Crystal record: Sc2In2N3F3 (C2)

This crystal was derived from Sc2In2P3F3 (C2; itself made from In2O3 by substitution) by replacing P by N.

Method
Structure relaxed by r2SCAN in the program VASP. Also run on that structure: G0W0@r2SCAN (VASP). Relaxed separately: PBEsol (VASP).

Computing times, on virtual CPUs of a shared AMD EPYC server
Method | k-points | One run
r2SCAN (VASP) | 5×5×5 | 3.5 min on 8 CPUs
PBEsol (VASP) | 5×5×5 | 4.4 min on 2 CPUs
LAK (VASP) | 5×5×5 | 15 min on 2 CPUs
PBEsol0 (VASP) | 3×3×3 | 6.7 min on 16 CPUs
HSE06 (VASP) | 3×3×3 | 6 min on 16 CPUs
G0W0@r2SCAN (VASP) | 3×3×2 | 7.7 min on 16 CPUs
evGW0@r2SCAN (VASP) | 2×2×2 | 7.2 min on 12 CPUs
One run is the wall time to compute the 10-atom cell from scratch, at fixed geometry with those k-points, plus any analysis of its bands, orbitals and charges, which differs between methods.

The G0W0@r2SCAN gap is rough, as its basis and k-mesh aren't fully converged. Optical values are for the mean permittivity over polarisations, from direct transitions, broadened by 0.1 eV or more, and lack excitons, local fields and phonons. They have a k-mesh of their own (8×8×8), which can leave them a few per cent off. For G0W0@r2SCAN they come from the transitions of r2SCAN, all moved by the difference between the direct gaps, which can jump by a few tenths of an eV where that gap changes its k-point or its bands. The onset of absorption is not the band gap. In tests on known crystals, it was typically 23% too low in PBEsol and 8% too low in r2SCAN. In tests on transparent crystals, the index at 589 nm was typically 11% too high in PBEsol and 6% too high in r2SCAN.

Structure
The crystal is monoclinic (C2). Its primitive cell in extended XYZ format, in Å:
10
Lattice="2.5927 2.1984 -4.8282 -2.5927 2.1984 -4.8282 0 3.2197 4.8753" pbc="T T T"
F 2.392 2.198 -4.828
F 0.265 4.935 -4.168
F 0.265 2.682 -0.614
N -0.451 1.717 -3.454
N -0.451 5.9 -1.328
N -2.496 3.808 -2.391
Sc -1.22 4.106 -0.654
Sc -1.22 3.51 -4.127
In 1.457 5.54 -2.171
In 1.457 2.077 -2.61

Sc has 3 F at 2.06 to 2.20 and 3 N at 2.06 to 2.36 Å; In has 2 F at 2.40 to 2.41 and 3 N at 2.12 to 2.14 Å.

Stability
At 0 K, the machine-learned potential PET-MAD-S 1.6+D3(BJ) finds no imaginary vibration in a supercell of 80 atoms.

Properties
Property | r2SCAN | G0W0@r2SCAN | PBEsol
Band gap (eV) | 2.14 | 2.97 | 1.72
Formation energy (eV/atom) | −1.997 | n/a | −1.798
Volume per atom (Å³) | 13.62 | n/a | 13.47
Onset of strong absorption (10 per μm), in eV | 3.14 | 3.71 | 2.73
Reflectance at 589 nm (%) | 18.0 | 15.0 | 22.9
Refractive index at 589 nm | 2.48 | 2.27 | 2.83

In r2SCAN the gap is indirect; the valence edge is mainly N p. The self-consistent evGW0@r2SCAN in the program VASP gives a band gap of 3.09 eV.